Relaxed structures: TaSi2

In TaSi2, one Si atom in 18 was replaced by Be, Mo or Ru. All runs used one cell of 27 atoms, in which the atoms and the lattice relaxed.

TaSi2 (P3112), relaxed in r2SCAN+SOC:
{"group": "P3_112", "cell": {"a": 4.776, "c": 6.559}, "sites": [["Si", "3b", 0.1584, 0.3167, "1/6"], ["Si", "3b", 0.317, 0.1585, 0.5], ["Ta", "3b", 0.0002, 0.5001, 0.5]]}

Be substituting for Si in TaSi2 (P3112), 1 in 18, relaxed in r2SCAN:
27
Lattice="4.7688 0 6.556 -2.3848 4.1237 6.5563 -2.3848 -4.1237 6.5563" pbc="T T T"
Ta -1.179 -2.068 4.35
Si 1.138 -0.644 4.359
Si -1.126 0.649 4.373
Be -2.385 -2.78 6.556
Si -0.066 -1.363 6.56
Ta -2.385 0.032 6.556
Ta 2.363 -0.014 6.558
Si 0 1.307 6.555
Si -2.385 2.902 6.556
Si -1.294 -3.442 8.665
Ta 1.19 -2.065 8.744
Si -1.158 -0.682 8.728
Si 3.638 -0.641 8.728
Si 1.13 0.645 8.747
Ta -1.2 2.056 8.739
Ta -1.191 -2.065 10.924
Si 1.158 -0.682 10.941
Si -3.639 -0.641 10.941
Si -1.13 0.645 10.921
Ta 1.199 2.056 10.93
Si 1.293 -3.442 11.004
Si 0.065 -1.363 13.109
Ta -2.364 -0.014 13.11
Si -0.001 1.307 13.114
Ta 1.178 -2.068 15.319
Si -1.139 -0.644 15.31
Si 1.125 0.649 15.295

Be substituting for Si in TaSi2 (P3112), 1 in 18, relaxed in PBEsol:
27
Lattice="4.7507 0 6.5517 -2.3755 4.1087 6.5518 -2.3755 -4.1087 6.5518" pbc="T T T"
Ta -1.176 -2.062 4.351
Si 1.142 -0.645 4.355
Si -1.128 0.651 4.37
Si 0 1.31 6.55
Be -2.376 -2.762 6.552
Si -0.065 -1.365 6.556
Ta -2.376 0.03 6.552
Ta 2.355 -0.014 6.554
Si -2.376 2.883 6.552
Si -1.283 -3.426 8.657
Ta 1.186 -2.057 8.74
Si -1.159 -0.68 8.723
Si 3.616 -0.645 8.725
Si 1.132 0.648 8.741
Ta -1.195 2.049 8.732
Ta -1.186 -2.057 10.916
Si 1.158 -0.68 10.933
Si -3.616 -0.645 10.931
Si -1.133 0.648 10.915
Ta 1.194 2.049 10.923
Si 1.283 -3.426 10.998
Si 0.064 -1.365 13.099
Ta -2.355 -0.014 13.101
Si 0 1.31 13.106
Ta 1.176 -2.062 15.305
Si -1.142 -0.645 15.3
Si 1.128 0.651 15.285

Be substituting for Si in TaSi2 (P3112), 1 in 18, relaxed in r2SCAN+SOC:
27
Lattice="4.7663 0 6.5561 -2.3838 4.122 6.5566 -2.3838 -4.122 6.5566" pbc="T T T"
Ta -1.179 -2.067 4.35
Si 1.137 -0.644 4.359
Si -1.126 0.649 4.374
Be -2.384 -2.779 6.557
Si -0.066 -1.363 6.56
Ta -2.384 0.032 6.557
Ta 2.361 -0.015 6.558
Si 0 1.306 6.555
Si -2.384 2.901 6.557
Si -1.293 -3.441 8.665
Ta 1.19 -2.064 8.744
Si -1.158 -0.682 8.728
Si 3.637 -0.64 8.728
Si 1.129 0.645 8.748
Ta -1.199 2.055 8.739
Ta -1.191 -2.064 10.925
Si 1.156 -0.682 10.941
Si -3.638 -0.64 10.941
Si -1.131 0.645 10.922
Ta 1.198 2.055 10.93
Si 1.292 -3.441 11.004
Si 0.065 -1.363 13.109
Ta -2.363 -0.015 13.111
Si -0.001 1.306 13.114
Ta 1.178 -2.067 15.32
Si -1.138 -0.644 15.311
Si 1.125 0.649 15.296

Be substituting for Si in TaSi2 (P3112), 1 in 18, relaxed in HSE06:
27
Lattice="4.7692 0 6.5438 -2.3852 4.1249 6.5443 -2.3852 -4.1249 6.5443" pbc="T T T"
Ta -1.178 -2.07 4.342
Si 1.14 -0.643 4.35
Si -1.125 0.649 4.365
Be -2.385 -2.783 6.544
Si -0.065 -1.363 6.547
Ta -2.385 0.034 6.544
Ta 2.364 -0.013 6.546
Si 0 1.31 6.543
Si -2.385 2.9 6.544
Si -1.296 -3.443 8.646
Ta 1.189 -2.066 8.729
Si -1.159 -0.681 8.712
Si 3.637 -0.643 8.713
Si 1.13 0.645 8.731
Ta -1.202 2.056 8.724
Ta -1.19 -2.066 10.904
Si 1.158 -0.681 10.92
Si -3.638 -0.643 10.919
Si -1.131 0.645 10.902
Ta 1.201 2.056 10.909
Si 1.295 -3.443 10.986
Si 0.064 -1.363 13.086
Ta -2.365 -0.013 13.086
Si -0.001 1.31 13.089
Ta 1.177 -2.07 15.291
Si -1.141 -0.643 15.282
Si 1.124 0.649 15.267

Mo substituting for Si in TaSi2 (P3112), 1 in 18, relaxed in r2SCAN:
27
Lattice="4.7803 0 6.6508 -2.3879 4.1366 6.6492 -2.3879 -4.1366 6.6492" pbc="T T T"
Ta -1.167 -2.057 4.351
Si 1.134 -0.659 4.422
Si -1.117 0.638 4.448
Mo -2.388 -2.69 6.649
Si -0.028 -1.353 6.646
Ta -2.388 0.02 6.649
Ta 2.38 -0.011 6.62
Si -2.388 2.839 6.649
Si 0.007 1.302 6.659
Ta 1.213 -2.063 8.847
Si 3.669 -0.631 8.816
Si -1.244 -3.467 8.877
Si -1.152 -0.705 8.87
Si 1.15 0.657 8.869
Ta -1.193 2.06 8.858
Si 1.248 -3.467 11.072
Ta -1.209 -2.063 11.102
Si 1.156 -0.705 11.079
Si -3.665 -0.631 11.133
Si -1.145 0.657 11.08
Ta 1.198 2.06 11.091
Si 0.033 -1.353 13.303
Ta -2.376 -0.011 13.329
Si -0.002 1.302 13.29
Si -1.13 -0.659 15.527
Si 1.122 0.638 15.501
Ta 1.172 -2.057 15.599

Mo substituting for Si in TaSi2 (P3112), 1 in 18, relaxed in PBEsol:
27
Lattice="4.7568 0 6.6434 -2.3804 4.1223 6.6449 -2.3804 -4.1223 6.6449" pbc="T T T"
Ta -1.17 -2.049 4.353
Si 1.133 -0.661 4.418
Si -1.125 0.643 4.446
Mo -2.38 -2.701 6.645
Si -0.033 -1.355 6.642
Ta -2.38 0.015 6.645
Ta 2.37 -0.009 6.614
Si -2.38 2.819 6.645
Si 0.003 1.307 6.653
Ta 1.204 -2.055 8.842
Si 3.641 -0.635 8.812
Si -1.238 -3.452 8.87
Si -1.154 -0.698 8.867
Si 1.146 0.659 8.86
Ta -1.191 2.054 8.853
Si 1.234 -3.452 11.063
Ta -1.208 -2.055 11.091
Si 1.15 -0.698 11.066
Si -3.645 -0.635 11.121
Si -1.151 0.659 11.073
Ta 1.187 2.054 11.081
Si 0.029 -1.355 13.291
Ta -2.374 -0.009 13.319
Si -0.007 1.307 13.28
Si -1.137 -0.661 15.515
Si 1.121 0.643 15.487
Ta 1.166 -2.049 15.581

Mo substituting for Si in TaSi2 (P3112), 1 in 18, relaxed in r2SCAN+SOC:
27
Lattice="4.7779 0 6.6498 -2.3875 4.1352 6.6489 -2.3875 -4.1352 6.6489" pbc="T T T"
Ta -1.165 -2.059 4.349
Si 1.135 -0.659 4.422
Si -1.116 0.637 4.448
Mo -2.388 -2.679 6.649
Si -0.028 -1.353 6.645
Ta -2.388 0.024 6.649
Ta 2.377 -0.012 6.621
Si -2.388 2.845 6.649
Si 0.007 1.302 6.658
Ta 1.212 -2.063 8.847
Si 3.666 -0.632 8.815
Si -1.245 -3.466 8.873
Si -1.153 -0.708 8.868
Si 1.149 0.655 8.869
Ta -1.195 2.058 8.858
Si 1.248 -3.466 11.074
Ta -1.209 -2.063 11.101
Si 1.156 -0.708 11.079
Si -3.663 -0.632 11.133
Si -1.146 0.655 11.078
Ta 1.198 2.058 11.09
Si 0.031 -1.353 13.303
Ta -2.374 -0.012 13.327
Si -0.004 1.302 13.289
Si -1.132 -0.659 15.526
Si 1.119 0.637 15.5
Ta 1.168 -2.059 15.599

Mo substituting for Si in TaSi2 (P3112), 1 in 18, relaxed in HSE06:
27
Lattice="4.7832 0 6.6359 -2.3912 4.1353 6.6357 -2.3912 -4.1353 6.6357" pbc="T T T"
Ta -1.159 -2.071 4.344
Si 1.137 -0.661 4.414
Si -1.112 0.632 4.436
Mo -2.391 -2.621 6.636
Si -0.023 -1.354 6.633
Ta -2.391 0.027 6.636
Ta 2.382 -0.012 6.608
Si 0.006 1.301 6.644
Si -2.391 2.874 6.636
Si -1.255 -3.465 8.844
Ta 1.21 -2.067 8.826
Si 3.661 -0.643 8.8
Ta -1.2 2.056 8.837
Si -1.154 -0.713 8.85
Si 1.151 0.653 8.851
Si 1.255 -3.465 11.063
Ta -1.209 -2.067 11.081
Si 1.155 -0.713 11.057
Si -3.66 -0.643 11.107
Si -1.15 0.653 11.056
Ta 1.201 2.056 11.07
Si 0.023 -1.354 13.274
Ta -2.381 -0.012 13.299
Si -0.006 1.301 13.263
Si -1.136 -0.661 15.493
Si 1.112 0.632 15.471
Ta 1.16 -2.071 15.563

Ru substituting for Si in TaSi2 (P3112), 1 in 18, relaxed in r2SCAN:
27
Lattice="4.7799 0 6.6201 -2.3761 4.1454 6.61 -2.3761 -4.1454 6.61" pbc="T T T"
Ta -1.182 -2.054 4.355
Si 1.13 -0.646 4.408
Si -1.125 0.649 4.419
Ru -2.376 -2.839 6.61
Ta -2.376 0.028 6.61
Ta 2.376 -0.031 6.615
Si 0.012 1.306 6.615
Si -2.376 2.878 6.61
Si -0.085 -1.383 6.653
Si -1.236 -3.47 8.795
Ta 1.226 -2.064 8.822
Si -1.142 -0.663 8.827
Si 3.673 -0.634 8.794
Si 1.162 0.663 8.823
Ta -1.18 2.075 8.813
Si 1.264 -3.47 11.045
Ta -1.198 -2.064 11.019
Si 1.17 -0.663 11.013
Si -3.645 -0.634 11.046
Si -1.134 0.663 11.018
Ta 1.208 2.075 11.027
Si 0.113 -1.383 13.187
Ta -2.349 -0.031 13.225
Si 0.016 1.306 13.225
Si -1.103 -0.646 15.432
Si 1.153 0.649 15.421
Ta 1.209 -2.054 15.485

Ru substituting for Si in TaSi2 (P3112), 1 in 18, relaxed in PBEsol:
27
Lattice="4.7577 0 6.6157 -2.3692 4.1294 6.6086 -2.3692 -4.1294 6.6086" pbc="T T T"
Ta -1.18 -2.047 4.356
Si 1.133 -0.648 4.406
Si -1.131 0.652 4.419
Ru -2.369 -2.819 6.609
Si -0.083 -1.385 6.648
Ta -2.369 0.021 6.609
Ta 2.37 -0.027 6.613
Si 0.009 1.309 6.613
Si -2.369 2.861 6.609
Si -1.231 -3.453 8.79
Ta 1.218 -2.057 8.82
Si -1.145 -0.662 8.826
Si 3.645 -0.639 8.794
Si 1.158 0.664 8.818
Ta -1.178 2.067 8.811
Si 1.25 -3.453 11.042
Ta -1.199 -2.057 11.013
Si 1.164 -0.662 11.007
Si -3.626 -0.639 11.039
Si -1.139 0.664 11.015
Ta 1.198 2.067 11.022
Si 0.103 -1.385 13.185
Ta -2.35 -0.027 13.219
Si 0.011 1.309 13.22
Si -1.114 -0.648 15.426
Si 1.15 0.652 15.414
Ta 1.2 -2.047 15.477

Ru substituting for Si in TaSi2 (P3112), 1 in 18, relaxed in r2SCAN+SOC:
27
Lattice="4.7772 0 6.619 -2.3764 4.1436 6.6102 -2.3764 -4.1436 6.6102" pbc="T T T"
Ta -1.181 -2.053 4.352
Si 1.129 -0.646 4.408
Si -1.126 0.648 4.419
Ru -2.376 -2.833 6.61
Ta -2.376 0.03 6.61
Ta 2.372 -0.033 6.615
Si 0.01 1.305 6.615
Si -2.376 2.881 6.61
Si -0.088 -1.385 6.651
Si -1.238 -3.468 8.792
Ta 1.224 -2.063 8.821
Si -1.144 -0.664 8.827
Si 3.67 -0.633 8.792
Si 1.159 0.663 8.822
Ta -1.181 2.074 8.812
Si 1.262 -3.468 11.047
Ta -1.2 -2.063 11.019
Si 1.168 -0.664 11.012
Si -3.646 -0.633 11.047
Si -1.135 0.663 11.017
Ta 1.205 2.074 11.027
Si 0.112 -1.385 13.188
Ta -2.347 -0.033 13.224
Si 0.014 1.305 13.225
Si -1.105 -0.646 15.432
Si 1.15 0.648 15.421
Ta 1.205 -2.053 15.487

Ru substituting for Si in TaSi2 (P3112), 1 in 18, relaxed in HSE06:
27
Lattice="4.7773 0 6.6083 -2.3764 4.1459 6.5994 -2.3764 -4.1459 6.5994" pbc="T T T"
Ta -1.182 -2.058 4.352
Si 1.127 -0.647 4.403
Si -1.126 0.648 4.412
Ru -2.376 -2.837 6.599
Ta -2.376 0.028 6.599
Ta 2.378 -0.03 6.605
Si 0.009 1.307 6.604
Si -2.376 2.895 6.599
Si -0.096 -1.388 6.65
Si -1.24 -3.469 8.775
Ta 1.224 -2.065 8.807
Si -1.144 -0.659 8.816
Si 3.664 -0.641 8.784
Si 1.163 0.664 8.807
Ta -1.182 2.076 8.798
Si 1.265 -3.469 11.032
Ta -1.2 -2.065 11
Si 1.169 -0.659 10.991
Si -3.64 -0.641 11.023
Si -1.138 0.664 11
Ta 1.206 2.076 11.009
Si 0.12 -1.388 13.157
Ta -2.353 -0.03 13.202
Si 0.015 1.307 13.203
Si -1.102 -0.647 15.404
Si 1.151 0.648 15.395
Ta 1.207 -2.058 15.455
